Computed properties of Hf2NbSe6 (R-3)

Hf2NbSe6 was derived from Hf2ZrSe6 (R-3; itself made from HfSe2 by substitution) by replacing Zr by Nb.

Method
Our DFT code relaxed the cell in r2SCAN+D3(BJ), with our DFT code's soft PAW datasets, plane waves to 500 eV, Gaussian smearing of 0.1 eV. A copy was also relaxed with the hybrid HSE06+D3(BJ) (our DFT code), rVV10 (our DFT code) and LDA (VASP).

Computing times, on virtual CPUs of a shared AMD EPYC server
Method | k-points | One run
r2SCAN+D3(BJ) (our DFT code) | 6×6×6 | 91 s on 1 CPU
rVV10 (our DFT code) | 6×6×6 | 59 s on 1 CPU
LDA (VASP) | 6×6×6 | not given
r2SCAN+D3(BJ)+SOC (our DFT code) | 6×6×6 | 94 s on 4 CPUs
MS-B86bl (VASP) | 6×6×6 | not given
HSE06+D3(BJ) (our DFT code) | 6×6×6 | 76 s on 8 CPUs
One run is the wall time to compute the 9-atom cell from scratch, at fixed geometry with those k-points, plus any analysis of its bands, orbitals and charges, which differs between methods.

HSE06+D3(BJ) (our DFT code): In tests on layered crystals, this functional made a layer's own lattice about 1% too small, and put the layers about 3% too close. HSE06+D3(BJ) tends to make a metal's bands too wide and its moments too large, so a GGA is often nearer to measurement. The density of states is a broadened average over interpolated bands, and can be 20% or more from the value at the Fermi level itself.

Structure
{"space_group": "R-3 (No. 148, hexagonal axes)", "abc_angstrom": [6.335, 6.335, 18.588], "angles": [90, 90, 120], "sites": [["Se", "18f", 0.3383, 0.0048, 0.2477], ["Nb", "3a", 0, 0, 0], ["Hf", "6c", 0, 0, 0.3333]]}

Stability
At 0 K, r2SCAN+D3(BJ) finds no imaginary vibration at the zone centre.

Properties
Property | r2SCAN+D3(BJ) | HSE06+D3(BJ) | rVV10 | LDA
Formation energy (eV/atom) | −1.307 | −1.271 | −1.073 | −1.137
Volume per atom (Å³) | 23.93 | 22.20 | 24.58 | 21.99
Bulk modulus (GPa) | n/a | n/a | 38 | n/a
Density of states at E_F (states/eV per atom) | 0.48 | 0.34 | 0.52 | 0.44
Shear modulus (GPa) | n/a | n/a | 24 | n/a
Highest phonon at Γ (cm⁻¹) | 248 | 265 | 229 | n/a

It has no band gap in r2SCAN+D3(BJ), and the states at the Fermi level are mainly Nb d, Hf d and Se p. It has none in HSE06+D3(BJ) either.